Computed properties of Sc3Hf3MnTeSe (P-6)

Sc3Hf3MnTeSe was derived from Sc3Hf3MnTe2 (P-62m) by replacing 50% of the Te by Se in an ordered pattern.

Method
PBEsol: plane-wave DFT (VASP), gave the structure
HSE06: hybrid DFT (our DFT code), at the PBEsol geometry

Computing times, on virtual CPUs of a shared AMD EPYC server
Method | k-points | One run
PBEsol (VASP) | 5×5×9 | not given
SCAN+rVV10 (VASP) | 5×5×9 | not given
r2SCAN+rVV10 (our DFT code) | 5×5×9 | 2.1 min on 1 CPU
HSE06 (our DFT code) | 5×5×9 | 5.9 min on 16 CPUs
HSEsol (our DFT code) | 5×5×9 | 2.9 min on 16 CPUs
PBEsol+DMFT (w2dynamics) | 10×6×6 | not given
One run is the wall time to compute the 9-atom cell from scratch, at fixed geometry with those k-points, plus any analysis of its bands, orbitals and charges, which differs between methods. DMFT's k-points and times are for primitive cells, which can have fewer atoms, and one run covers its bands and all the iterations of its loop.

The formation energy's elemental references include antiferromagnetic fcc Mn. The anisotropy is the energy with the spins across an axis, as a mean over such directions, less that with them along it. Here that axis is the crystal's main axis of symmetry. It is the spin-orbit part alone, with no dipolar or shape energy, for a perfectly ordered crystal at 0 K, from the magnetic force theorem on a finer k-mesh than the one listed (in the first method, 10×10×18). In tests on 17 metals, PBEsol gave the measured sign for 16, but came within a factor of two for only 10. A semiconductor whose gap it closes can get the wrong sign, as MnTe did. HSE06 tends to make a metal's bands too wide and its moments too large, so a GGA is often nearer to measurement. The spins were started parallel, and another order may lie lower.

Structure
data_Sc3Hf3MnTeSe
_symmetry_space_group_name_H-M 'P-6'
_symmetry_Int_Tables_number 174
_cell_length_a 7.572
_cell_length_b 7.572
_cell_length_c 3.551
_cell_angle_alpha 90
_cell_angle_beta 90
_cell_angle_gamma 120
loop_
_atom_site_label
_atom_site_fract_x
_atom_site_fract_y
_atom_site_fract_z
Sc1 0.605 0.0139 0
Mn1 0 0 0
Se1 0.6667 0.3333 0.5
Te1 0.3333 0.6667 0.5
Hf1 0.2407 0.0027 0.5

Properties
Property | PBEsol | HSE06
Formation energy (eV/atom) | −0.663 | n/a
Spin moment per atom (μB) | 0.07 | 0.28
Volume per atom (Å³) | 19.59 | n/a
Magnetocrystalline anisotropy (positive for an easy axis), in meV/atom | −0.044 | n/a

It has no band gap in PBEsol, and the states at the Fermi level are mainly Sc d, Hf d and Mn d. It has none in HSE06 or HSEsol either. Dynamical mean-field theory (PBEsol+DMFT in w2dynamics; U = 6 eV and J = 0.76 eV on Mn d; a static U of 3 eV on Se p and 2 eV on Te p) describes the paramagnet at 600 K. Such results depend on U and J, and some true Mott insulators stay metals. The paramagnet is a Fermi liquid. It has a mass enhancement of 1.2 and no large unscreened d moment.

Stability
At 0 K, rVV10 in our DFT code finds almost no stiffness against one strain. Its PBEsol energy of mixing from Sc3Hf3MnTe2 and Sc3Hf3MnSe2 in the P-62m structure is +5 meV/atom.